As4SeO (Pc)

As4SeO was built from Bi4SeS (Pc; itself made from Bi2Se by substitution) by replacing Bi by As, then replacing S by O.

We optimised the atoms and lattice with plane-wave rev-vdW-DF2 in VASP, keeping the symmetry.

Computing times, on virtual CPUs of a shared Intel Xeon server
Method | k-points | One run
rev-vdW-DF2 (VASP) | 5×3×8 | 2.7 min on 4 CPUs
r2SCAN+D3(BJ) (VASP) | 5×3×8 | 3.5 min on 4 CPUs
One run is the wall time to compute the 12-atom cell from scratch, at fixed geometry with those k-points, plus any analysis of its bands, orbitals and charges, which differs between methods.

A machine-learned potential finds that this structure, once disturbed, distorts and gains at least 98 meV per atom. The relaxed crystal lies within 0.1 Å of the higher symmetry Aem2. In a test of crystals so near a higher symmetry, about one in twenty had stopped over 1 meV per atom short of its minimum. The density of states is a broadened average over interpolated bands, and can be 20% or more from the value at the Fermi level itself.

{"space_group": "Pc (No. 7)", "abc_angstrom": [6.247, 10.852, 3.773], "angles": [90, 107.28, 90], "sites": [["O", "2a", 0.6735, 0.1731, 0.8411], ["Se", "2a", 0.3308, 0.3628, 0.1642], ["As", "2a", 0.0138, 0.1288, 0.507], ["As", "2a", 0.9905, 0.366, 0.4905], ["As", "2a", 0.3125, 0.1293, 0.1544], ["As", "2a", 0.6788, 0.6679, 0.3429]]}

Formation energy (eV/atom): rev-vdW-DF2 gives −0.124
Volume per atom (Å³): rev-vdW-DF2 gives 20.35
Density of states within 0.4 eV of E_F (states/eV per atom): rev-vdW-DF2 gives 0.34

It has no band gap in rev-vdW-DF2, and the states at the Fermi level are mainly As p and O p.